Crystal record: Cd2HgSeTe2 (Cmc21)

The starting structure is a calculated one from the Alexandria database (agm004751310).

HSE06: hybrid DFT (our DFT code), gave the structure
r2SCAN: meta-GGA DFT (our DFT code), relaxed for itself
r2SCAN+SOC: meta-GGA DFT (our DFT code), at the HSE06 geometry
PET-OMat-S: machine-learned potential, relaxed for itself

Computing times, on virtual CPUs of a shared AMD EPYC server
Method | k-points | One run
HSE06 (our DFT code) | 4×4×4 | 1.9 min on 8 CPUs
HSE06 (VASP) | 2×2×2 | not given
r2SCAN (our DFT code) | 4×4×4 | 1.8 min on 2 CPUs
r2SCAN+SOC (our DFT code) | 4×4×4 | 4.8 min on 6 CPUs
TM (VASP) | 4×4×4 | not given
HSE12 (our DFT code) | 2×2×2 | 71 s on 2 CPUs
PET-OMat-S | n/a | under 1 s on 1 CPU
One run is the wall time to compute the 12-atom cell from scratch, at fixed geometry with those k-points, plus any analysis of its bands, orbitals and charges, which differs between methods. Semilocal runs correct the energies, forces and stresses of HSE06 (VASP) for a coarse k-mesh, and a single run's time leaves them out.

Orthorhombic, Cmc21 (No. 36), with a = 13.631 Å, b = 7.860 Å, c = 7.439 Å
Se 4a (0, 0.160, 0.638)
Cd 8b (0.3417, 0.176, 0.021)
Te 8b (0.1653, 0.332, 0.140)
Hg 4a (0, 0.160, 0.000)

Cd has 1 Se at 2.66 and 3 Te at 2.84 Å; Hg has 2 Se at 2.70 to 2.71 and 2 Te at 2.83 Å.

Band gap (eV): HSE06 gives 0.95, r2SCAN gives 0.57, r2SCAN+SOC gives 0.39
Formation energy (eV/atom): HSE06 gives −0.517, r2SCAN gives −0.475, PET-OMat-S gives −0.386
Volume per atom (Å³): HSE06 gives 33.21, r2SCAN gives 33.18, PET-OMat-S gives 34.35
Bulk modulus (GPa): PET-OMat-S gives 37
Harmonic-mean electron mass (m_e): r2SCAN gives 0.055
Harmonic-mean hole mass (m_e): r2SCAN gives 0.18
Shear modulus (GPa): PET-OMat-S gives 13
Debye temperature from elasticity (K): PET-OMat-S gives 152

In HSE06 the gap is direct; the valence edge is mainly Te p and Se p; the conduction edge is mainly Cd s, Te s and Hg s. The hybrid HSE12 in our DFT code disagrees on the band gap, giving 1.25 eV. PBEsol in our DFT code disagrees on the band gap, giving 0.13 eV.

At 0 K, PBEsol in our DFT code finds no imaginary vibration at the zone centre.